Relaxed structures: Ta3Nb5N8

The amount of Mo in Ta3Nb5N8 was varied, by putting it in place of one Ta atom (site 1 of 2) in cells of 48 and 32 atoms. In each cell the atoms and the lattice relaxed.

Ta3Nb5N8 (P-6m2), relaxed in HSE06:
{"group": "P-6m2", "cell": {"a": 2.947, "c": 22.269}, "sites": [["N", "2g", 0, 0, 0.0627], ["N", "2g", 0, 0, 0.1878], ["N", "2g", 0, 0, 0.313], ["N", "2g", 0, 0, 0.4377], ["Nb", "1f", "2/3", "1/3", 0.5], ["Nb", "2h", "1/3", "2/3", 0.3754], ["Nb", "2i", "2/3", "1/3", 0.2509], ["Ta", "1e", "2/3", "1/3", 0], ["Ta", "2h", "1/3", "2/3", 0.1258]]}

Mo substituting for Ta (site 1 of 2) in Ta3Nb5N8 (P-6m2), 11.1% Mo, relaxed in r2SCAN:
{"group": "P-62m", "cell": {"a": 5.124, "c": 22.4}, "sites": [["Mo", "1a", 0, 0, 0], ["N", "6i", 0, 0.3332, 0.3125], ["N", "6i", 0, 0.3333, 0.4376], ["N", "6i", 0, 0.3337, 0.1867], ["N", "6i", 0, 0.3351, 0.0615], ["Nb", "1b", 0, 0, 0.5], ["Nb", "2d", "1/3", "2/3", 0.5], ["Nb", "2e", 0, 0, 0.2504], ["Nb", "4h", "1/3", "2/3", 0.2504], ["Nb", "6i", 0, 0.6666, 0.3752], ["Ta", "2c", "1/3", "2/3", 0], ["Ta", "6i", 0, 0.6671, 0.1252]]}

Mo substituting for Ta (site 1 of 2) in Ta3Nb5N8 (P-6m2), 11.1% Mo, relaxed in PBEsol:
{"group": "P-62m", "cell": {"a": 5.108, "c": 22.116}, "sites": [["Mo", "1a", 0, 0, 0], ["N", "6i", 0, 0.3332, 0.3128], ["N", "6i", 0, 0.3333, 0.4377], ["N", "6i", 0, 0.3337, 0.1871], ["N", "6i", 0, 0.3339, 0.0617], ["Nb", "1b", 0, 0, 0.5], ["Nb", "2d", "1/3", "2/3", 0.5], ["Nb", "2e", 0, 0, 0.2506], ["Nb", "4h", "1/3", "2/3", 0.2507], ["Nb", "6i", 0, 0.6666, 0.3753], ["Ta", "2c", "1/3", "2/3", 0], ["Ta", "6i", 0, 0.6672, 0.1254]]}

Mo substituting for Ta (site 1 of 2) in Ta3Nb5N8 (P-6m2), 11.1% Mo, relaxed in HSE06:
{"group": "P-62m", "cell": {"a": 5.098, "c": 22.261}, "sites": [["Mo", "1a", 0, 0, 0], ["N", "6i", 0, 0.3332, 0.3127], ["N", "6i", 0, 0.3333, 0.4376], ["N", "6i", 0, 0.3336, 0.1872], ["N", "6i", 0, 0.3347, 0.0614], ["Nb", "1b", 0, 0, 0.5], ["Nb", "2d", "1/3", "2/3", 0.5], ["Nb", "2e", 0, 0, 0.2506], ["Nb", "4h", "1/3", "2/3", 0.2507], ["Nb", "6i", 0, 0.6667, 0.3754], ["Ta", "2c", "1/3", "2/3", 0], ["Ta", "6i", 0, 0.667, 0.1254]]}

Mo substituting for Ta (site 1 of 2) in Ta3Nb5N8 (P-6m2), 16.7% Mo, relaxed in r2SCAN:
{"group": "P-6m2", "cell": {"a": 2.96, "c": 44.718}, "sites": [["Mo", "1e", "2/3", "1/3", 0], ["N", "2g", 0, 0, 0.0305], ["N", "2g", 0, 0, 0.0926], ["N", "2g", 0, 0, 0.1555], ["N", "2g", 0, 0, 0.2182], ["N", "2g", 0, 0, 0.2807], ["N", "2g", 0, 0, 0.3433], ["N", "2g", 0, 0, 0.4062], ["N", "2g", 0, 0, 0.4687], ["Nb", "2h", "1/3", "2/3", 0.187], ["Nb", "2h", "1/3", "2/3", 0.312], ["Nb", "2i", "2/3", "1/3", 0.1245], ["Nb", "2i", "2/3", "1/3", 0.2495], ["Nb", "2i", "2/3", "1/3", 0.3745], ["Ta", "1f", "2/3", "1/3", 0.5], ["Ta", "2h", "1/3", "2/3", 0.0618], ["Ta", "2h", "1/3", "2/3", 0.4371]]}

Mo substituting for Ta (site 1 of 2) in Ta3Nb5N8 (P-6m2), 16.7% Mo, relaxed in PBEsol:
{"group": "P-6m2", "cell": {"a": 2.952, "c": 44.104}, "sites": [["Mo", "1e", "2/3", "1/3", 0], ["N", "2g", 0, 0, 0.0305], ["N", "2g", 0, 0, 0.0926], ["N", "2g", 0, 0, 0.1555], ["N", "2g", 0, 0, 0.2181], ["N", "2g", 0, 0, 0.2806], ["N", "2g", 0, 0, 0.3431], ["N", "2g", 0, 0, 0.406], ["N", "2g", 0, 0, 0.4686], ["Nb", "2h", "1/3", "2/3", 0.1869], ["Nb", "2h", "1/3", "2/3", 0.3118], ["Nb", "2i", "2/3", "1/3", 0.1244], ["Nb", "2i", "2/3", "1/3", 0.2494], ["Nb", "2i", "2/3", "1/3", 0.3743], ["Ta", "1f", "2/3", "1/3", 0.5], ["Ta", "2h", "1/3", "2/3", 0.0617], ["Ta", "2h", "1/3", "2/3", 0.437]]}

Mo substituting for Ta (site 1 of 2) in Ta3Nb5N8 (P-6m2), 16.7% Mo, relaxed in HSE06:
{"group": "P-6m2", "cell": {"a": 2.943, "c": 44.47}, "sites": [["Mo", "1e", "2/3", "1/3", 0], ["N", "2g", 0, 0, 0.0303], ["N", "2g", 0, 0, 0.0928], ["N", "2g", 0, 0, 0.1556], ["N", "2g", 0, 0, 0.2182], ["N", "2g", 0, 0, 0.2807], ["N", "2g", 0, 0, 0.3432], ["N", "2g", 0, 0, 0.4059], ["N", "2g", 0, 0, 0.4686], ["Nb", "2h", "1/3", "2/3", 0.187], ["Nb", "2h", "1/3", "2/3", 0.3119], ["Nb", "2i", "2/3", "1/3", 0.1246], ["Nb", "2i", "2/3", "1/3", 0.2495], ["Nb", "2i", "2/3", "1/3", 0.3743], ["Ta", "1f", "2/3", "1/3", 0.5], ["Ta", "2h", "1/3", "2/3", 0.0619], ["Ta", "2h", "1/3", "2/3", 0.437]]}
